Orthorhombic CrSn2TaO8 from first principles

This crystal was built from MnSn2TaO8 (Cmmm) by rearranging the Mn and Sn atoms into a pattern of space group Immm, then replacing Mn by Cr.

How was it computed?
The DFT code relaxed the cell in HSE06, with the DFT code's soft PAW datasets, plane waves to 420 eV, Gaussian smearing of 0.1 eV. A copy was also relaxed with r2SCAN and the machine-learned potential MACE-MPA-0.

Computing times, on virtual CPUs of a shared AMD EPYC server
Method | k-points | One run
HSE06 | 6×6×6 | 85 s on 16 CPUs
r2SCAN | 6×6×6 | 3.2 min on 2 CPUs
r2SCAN+rVV10 | 6×6×6 | 77 s on 4 CPUs
HSEsol | 3×3×3 | 88 s on 4 CPUs
MACE-MPA-0 | n/a | under 1 s on 1 CPU
PBEsol+DMFT (w2dynamics) | 6×6×6 | not given
One run is the wall time to compute the 24-atom cell from scratch, at fixed geometry with those k-points, plus any analysis of its bands, orbitals and charges, which differs between methods. DMFT's k-points and times are for primitive cells, which can have fewer atoms, and one run covers its bands and all the iterations of its loop.

Bulk CrSn2TaO8 was computed with parallel spins. At its relaxed geometry under PBEsol, one antiparallel start ends within 15 meV per magnetic atom, so the true order is left open.

Where are the atoms?
data_CrSn2TaO8
_symmetry_space_group_name_H-M 'Immm'
_symmetry_Int_Tables_number 71
_cell_length_a 6.576
_cell_length_b 6.673
_cell_length_c 12.498
_cell_angle_alpha 90
_cell_angle_beta 90
_cell_angle_gamma 90
loop_
_atom_site_label
_atom_site_fract_x
_atom_site_fract_y
_atom_site_fract_z
O1 0.3085 0 0
O2 0.1938 0.5 0
O3 0.3011 0 0.245
O4 0 0.1963 0.3705
O5 0 0.1937 0.1304
Sn1 0 0 0
Sn2 0 0 0.5
Cr1 0.5 0 0.12
Sn3 0 0.5 0.1299
Ta1 0 0 0.2536

What does the calculation predict?
Band gap (eV): HSE06 gives 3.24, r2SCAN gives 1.54
Formation energy (eV/atom): HSE06 gives −2.160, r2SCAN gives −2.313
Spin moment per atom (μB): HSE06 gives 0.25, r2SCAN gives 0.25
Volume per atom (Å³): HSE06 gives 11.43, r2SCAN gives 11.48, MACE-MPA-0 gives 11.91

PBEsol in a DFT program disagrees on the band gap, giving 0.36 eV. Dynamical mean-field theory (PBEsol+DMFT in w2dynamics; U = 5.7 eV and J = 0.7 eV on Cr d; a static U of 8 eV on O p) describes the paramagnet at 600 K. Such results depend on U and J, and a gap is typically 0.6 eV off. The paramagnet is an insulator, whose states are 80% Cr d just below the gap and 12% just above. It has a gap of about 2.1 eV and unscreened d moments of up to 2.9 μB.

What is known of its stability?
At 0 K, PBEsol in a DFT program finds no imaginary vibration at the zone centre.